Relaxed structures from a DFT study of Cl on O's site in TeO2 (P41212)

They can include metastable forms and reference structures, such as a clean host or a free molecule. Learned potentials proposed many of the starting structures, and made any amorphous part.

A periodic cell (ClO31Te16, atomic moments summing to 0.7 μB), relaxed in r2SCAN:
48
Lattice="-9.6885 0 0 0 -9.6885 0 -4.8443 -4.8443 7.7035" pbc="T T T"
O -7.802 -5.929 0.433
O -8.014 -1.277 0.402
O -3.064 -6.003 0.494
O -3.011 -1.126 0.489
O -4.08 -3.509 1.246
O -4.163 -8.422 1.376
O -8.991 -3.64 1.438
Cl -9.147 -8.245 1.699
Te -2.558 -7.126 1.919
Te -7.433 -2.297 1.873
Te -2.559 -2.289 1.919
Te -7.063 -6.762 1.972
O -5.912 -5.127 2.063
O -6.207 -10.289 2.428
O -10.88 -5.579 2.442
O -11.05 -10.392 2.535
O -8.585 -11.492 3.285
O -3.803 -11.489 3.257
O -3.711 -6.585 3.307
O -8.131 -6.138 3.386
Te -4.997 -9.86 3.806
Te -4.996 -4.938 3.829
Te -9.883 -9.942 3.93
Te -9.827 -4.922 3.868
O -6.647 -3.683 4.258
O -11.466 -8.6 4.381
O -6.461 -8.389 4.401
O -11.543 -3.803 4.421
O -5.566 -10.959 5.23
O -10.239 -6.215 5.181
O -10.406 -11.119 5.302
Te -7.162 -12.286 5.705
Te -12.043 -12.347 5.833
Te -11.941 -7.405 5.751
O -5.389 -6.001 5.753
Te -7.179 -7.492 5.873
O -8.394 -9.047 6.198
O -8.491 -4.174 6.224
O -13.328 -8.913 6.277
O -13.281 -4.251 6.303
O -6.037 -12.977 7.039
O -10.905 -12.88 7.245
O -10.825 -7.985 7.154
O -6.103 -8.093 7.319
Te -4.911 -5.031 7.385
Te -9.545 -14.415 7.693
Te -14.351 -9.587 7.702
Te -9.532 -9.563 7.669
